Crystal record: SrAsF (Cmcm)

This crystal was derived from BaAsF (Cmcm) by replacing Ba by Sr.

Method
r2SCAN: meta-GGA DFT (our DFT code), gave the structure
PBEsol: plane-wave DFT (our DFT code), relaxed for itself
SevenNet-l3i5: machine-learned potential, relaxed for itself

Computing times, on virtual CPUs of a shared AMD EPYC server
Method | k-points | One run
r2SCAN (our DFT code) | 9×9×8 | 74 s on 1 CPU
r2SCAN (VASP) | 9×9×8 | not given
PBEsol (our DFT code) | 9×9×8 | 45 s on 1 CPU
TPSS (VASP) | 9×9×8 | not given
HSE06 (our DFT code) | 7×7×7 | 70 s on 4 CPUs
HSE12 (our DFT code) | 7×7×7 | 76 s on 4 CPUs
SevenNet-l3i5 | n/a | under 1 s on 1 CPU
One run is the wall time to compute the 6-atom cell from scratch, at fixed geometry with those k-points, plus any analysis of its bands, orbitals and charges, which differs between methods.

The density of states is a broadened average over interpolated bands, and can be 20% or more from the value at the Fermi level itself. A review of the runs doubts the density of states, as the k-mesh, or the interpolation on it, may be too coarse.

Structure
Orthorhombic, Cmcm (No. 63), with a = 4.208 Å, b = 13.893 Å, c = 4.270 Å
F 4c (0, 0.2529, 1/4)
As 4c (0, 0.5436, 1/4)
Sr 4c (0, 0.1537, 3/4)

Stability
At 0 K, SevenNet-l3i5 finds no imaginary vibration in a supercell of 12 atoms.

Properties
Formation energy (eV/atom): r2SCAN gives −2.572, PBEsol gives −2.344, SevenNet-l3i5 gives −2.299
Volume per atom (Å³): r2SCAN gives 20.80, PBEsol gives 20.25, SevenNet-l3i5 gives 20.60
Bulk modulus (GPa): SevenNet-l3i5 gives 49
Density of states at E_F (states/eV per atom): r2SCAN gives 0.13, PBEsol gives 0.13
Highest phonon at Γ (cm⁻¹): PBEsol gives 290, SevenNet-l3i5 gives 246

It has no band gap in r2SCAN, and the states at the Fermi level are mainly As p. It has none in HSE06 or HSE12 either. With 11×11×11 k-points in place of 9×9×8, r2SCAN gives a density of states at E_F of 0.17 states/eV per atom.